Relaxed structures: ZnS

Films of ZnS with (110) faces were cut to different thicknesses. Each has the bulk's composition, and bare surfaces. The in-plane lattice was held at the bulk's, and all atoms relaxed.

The (110) surface of ZnS (F-43m), 15.1 Å film, relaxed in PBEsol (VASP):
16
Lattice="3.7892 0 0 0 5.3588 0 0 0 26.2526" pbc="T T F"
S 0 1.309 6.346
Zn 1.895 2.364 6.934
Zn 0 0.071 8.288
S 1.895 4.085 8.411
S 0 1.382 10.252
Zn 1.895 2.732 10.316
Zn 0 0.058 12.154
S 1.895 4.075 12.196
S 0 1.395 14.056
Zn 1.895 2.737 14.098
Zn 0 0.053 15.936
S 1.895 4.062 16.001
S 0 1.406 17.841
Zn 1.895 2.751 17.964
Zn 0 5.043 19.319
S 1.895 3.989 19.907
